Relaxed structures: ScInN2

In ScInN2, a fraction x of the In atoms was replaced by Ga. Every composition used one cell of 8 atoms with 2 of these sites, and the atoms and the lattice relaxed.

Sc2InGaN4 (Pmm2), relaxed in PBEsol (VASP):
{"group": "Pmm2", "cell": {"a": 3.174, "b": 4.504, "c": 6.246}, "sites": [["Ga", "1a", 0, 0, 0.1299], ["In", "1d", 0.5, 0.5, 0.8731], ["N", "1b", 0, 0.5, 0.1281], ["N", "1b", 0, 0.5, 0.6089], ["N", "1c", 0.5, 0, 0.3769], ["N", "1c", 0.5, 0, 0.8943], ["Sc", "1a", 0, 0, 0.623], ["Sc", "1d", 0.5, 0.5, 0.3657]]}

ScGaN2 (Pmmn), relaxed in PBEsol (VASP):
{"group": "Pmmn", "origin": 2, "cell": {"a": 3.082, "b": 4.438, "c": 6.047}, "sites": [["Ga", "2a", 0.25, 0.25, 0.8735], ["N", "2b", 0.25, 0.75, 0.3738], ["N", "2b", 0.25, 0.75, 0.8926], ["Sc", "2a", 0.25, 0.25, 0.3648]]}
